BaSrRuTiO6 (P42/mmc)

BaSrRuTiO6 was modelled from Sr2RuSnO6 (I4/m; itself made from SrRuO3 by substitution) by replacing 50% of the Sr by Ba in an ordered pattern, then replacing Sn by Ti, then rearranging the Ru and Ti atoms into a pattern of space group P42/mmc.

How was it computed?
We optimised the atoms and lattice with plane-wave PBE, keeping the symmetry. We then ran the hybrid HSE06 on the result.

Computing times, on virtual CPUs of a shared Intel Xeon (Granite Rapids) server
Method | k-points | One run
PBE | 5×5×4 | 1.8 min on 2 CPUs
r2SCAN | 5×5×4 | 4.2 min on 2 CPUs
HSE06 | 3×3×2 | 6.1 min on 8 CPUs
One run is the wall time to compute the 20-atom cell from scratch, at fixed geometry with those k-points, plus any analysis of its bands, orbitals and charges, which differs between methods.

The spins were started parallel, and another order may lie lower.

Where are the atoms?
The crystal is tetragonal (P42/mmc). Its primitive cell in POSCAR format:
BaSrRuTiO6
1.0
0 0 -5.665
5.665 0 0
0 -7.8498 0
O Ba Sr Ru Ti
12 2 2 2 2
Direct
0.7461 0.2539 0.5
0.2511 0.7489 0
0.2511 0.2539 0.5
0.7461 0.7489 0
0.2511 0.2539 0
0.7461 0.7489 0.5
0.7461 0.2539 0
0.2511 0.7489 0.5
0.9986 0.0014 0.75
0.4986 0.5014 0.25
0.9986 0.0014 0.25
0.4986 0.5014 0.75
0.4986 0.0014 0.75
0.9986 0.5014 0.25
0.9986 0.5014 0.75
0.4986 0.0014 0.25
0.9986 0.0014 0.5
0.9986 0.0014 0
0.4986 0.5014 0
0.4986 0.5014 0.5

What does the calculation predict?
Property | Method and value
Formation energy (eV/atom) | PBE gives −2.450
Spin moment per atom (μB) | PBE gives 0.02, HSE06 gives 0.20
Volume per atom (Å³) | PBE gives 12.60

It has no band gap in PBE, and the states at the Fermi level are mainly Ru d and O p. With 7×7×5 k-points in place of 5×5×4, PBE converged to another spin state.

What is known of its stability?
At 0 K, the machine-learned potential MACE-MPA-0 finds it unstable, with imaginary vibration at the zone centre (down to 96i cm⁻¹). In PBE another ordering, of space group I-4m2, lies 6 meV/atom lower.